Relaxed structures: CmPd3

In CmPd3, every Cm atom was replaced by Sc, Ti or La. Each began in the structure of CmPd3, and the atoms and the lattice relaxed within its symmetry.

CmPd3 (Pm-3m), spin-polarized, relaxed in rVV10 (our DFT code):
{"group": "Pm-3m", "cell": {"a": 4.199}, "sites": [["Cm", "1a", 0, 0, 0], ["Pd", "3c", 0, 0.5, 0.5]]}

CmPd3 (Pm-3m), spin-polarized, relaxed in HSE06 (our DFT code):
{"group": "Pm-3m", "cell": {"a": 4.144}, "sites": [["Cm", "1a", 0, 0, 0], ["Pd", "3c", 0, 0.5, 0.5]]}

CmPd3 (Pm-3m), spin-polarized, relaxed in HSE12s (our DFT code):
{"group": "Pm-3m", "cell": {"a": 4.147}, "sites": [["Cm", "1a", 0, 0, 0], ["Pd", "3c", 0, 0.5, 0.5]]}

ScPd3 (Pm-3m), relaxed in rVV10 (our DFT code):
{"group": "Pm-3m", "cell": {"a": 4.032}, "sites": [["Pd", "3c", 0, 0.5, 0.5], ["Sc", "1a", 0, 0, 0]]}

ScPd3 (Pm-3m), relaxed in HSE06 (our DFT code):
{"group": "Pm-3m", "cell": {"a": 3.981}, "sites": [["Pd", "3c", 0, 0.5, 0.5], ["Sc", "1a", 0, 0, 0]]}

ScPd3 (Pm-3m), relaxed in HSE12s (our DFT code):
{"group": "Pm-3m", "cell": {"a": 3.979}, "sites": [["Pd", "3c", 0, 0.5, 0.5], ["Sc", "1a", 0, 0, 0]]}

TiPd3 (Pm-3m), relaxed in rVV10 (our DFT code):
{"group": "Pm-3m", "cell": {"a": 3.952}, "sites": [["Pd", "3c", 0, 0.5, 0.5], ["Ti", "1a", 0, 0, 0]]}

LaPd3 (Pm-3m), relaxed in rVV10 (our DFT code):
{"group": "Pm-3m", "cell": {"a": 4.267}, "sites": [["La", "1a", 0, 0, 0], ["Pd", "3c", 0, 0.5, 0.5]]}

LaPd3 (Pm-3m), relaxed in HSE06 (our DFT code):
{"group": "Pm-3m", "cell": {"a": 4.201}, "sites": [["La", "1a", 0, 0, 0], ["Pd", "3c", 0, 0.5, 0.5]]}

LaPd3 (Pm-3m), relaxed in HSE12s (our DFT code):
{"group": "Pm-3m", "cell": {"a": 4.204}, "sites": [["La", "1a", 0, 0, 0], ["Pd", "3c", 0, 0.5, 0.5]]}

ScPd3 (Pm-3m), held on the lattice of CmPd3, relaxed in PBEsol (VASP):
{"group": "Pm-3m", "cell": {"a": 4.088}, "sites": [["Pd", "3c", 0, 0.5, 0.5], ["Sc", "1a", 0, 0, 0]]}

ScPd3 (Pm-3m), held on the lattice of CmPd3, relaxed in rVV10 (our DFT code):
{"group": "Pm-3m", "cell": {"a": 4.199}, "sites": [["Pd", "3c", 0, 0.5, 0.5], ["Sc", "1a", 0, 0, 0]]}

ScPd3 (Pm-3m), held on the lattice of CmPd3, relaxed in r2SCAN (our DFT code):
{"group": "Pm-3m", "cell": {"a": 4.138}, "sites": [["Pd", "3c", 0, 0.5, 0.5], ["Sc", "1a", 0, 0, 0]]}

ScPd3 (Pm-3m), held on the lattice of CmPd3, relaxed in HSE06 (our DFT code):
{"group": "Pm-3m", "cell": {"a": 4.144}, "sites": [["Pd", "3c", 0, 0.5, 0.5], ["Sc", "1a", 0, 0, 0]]}

ScPd3 (Pm-3m), held on the lattice of CmPd3, relaxed in HSE12s (our DFT code):
{"group": "Pm-3m", "cell": {"a": 4.147}, "sites": [["Pd", "3c", 0, 0.5, 0.5], ["Sc", "1a", 0, 0, 0]]}
